Relaxed structures: TaNbO5

The amount of N in TaNbO5 was varied, by putting it in place of one O atom (next to 2 Ta) in cells of 28 and 14 atoms. In each cell the atoms and the lattice relaxed.

N substituting for O (next to 2 Ta) in TaNbO5 (Pmn21), 5% N, spin-polarized, relaxed in LDA (VASP):
28
Lattice="3.8902 -3.8106 0.0023 -3.8902 -3.8106 -0.0023 -0.0079 -3.8106 -12.9095" pbc="T T T"
O -1.995 -7.628 -10.988
Ta -0.131 -7.622 -11.016
O 1.895 -7.615 -10.986
Ta -0.131 -3.81 -11.016
O -0.002 -9.526 -10.524
O -0.016 -5.716 -10.524
O 0.025 -7.622 -8.859
O 0.025 -3.81 -8.859
Nb 0.206 -9.526 -8.351
O -1.878 -5.716 -8.388
Nb 0.207 -5.716 -8.353
O 2.012 -5.716 -8.407
O -3.866 -5.716 -6.479
O 0.048 -5.716 -6.477
Ta 0.008 -5.716 -4.571
Ta 0.062 -1.905 -4.571
O -1.924 -5.716 -4.457
N 1.968 -5.716 -4.414
O 0.002 -7.622 -4.08
O 0.002 -3.81 -4.08
O -0.044 -5.716 -2.382
O 0.019 -1.905 -2.38
Nb -0.176 -7.623 -1.881
O -1.988 -3.786 -1.949
Nb -0.176 -3.809 -1.881
O 1.902 -3.835 -1.947
O -0.024 -3.811 -0.005
O 3.866 -3.81 -0.003

N substituting for O (next to 2 Ta) in TaNbO5 (Pmn21), 10% N, spin-polarized, relaxed in LDA (VASP):
14
Lattice="0 3.8164 0 3.8796 0 0.0031 -0.0101 0 -12.9399" pbc="T T T"
O 1.887 0 -11.021
Ta 3.756 0 -11.04
O 3.865 1.908 -10.555
O 0.016 0 -8.889
Nb 0.186 1.908 -8.38
O 1.995 1.908 -8.444
O 0.026 1.908 -6.508
Ta 0.013 1.908 -4.597
N 1.95 1.908 -4.285
O 0 0 -4.13
O 0.002 1.908 -2.347
O 1.916 0 -2.017
Nb 3.745 0 -1.874
O 3.857 0 -0.004
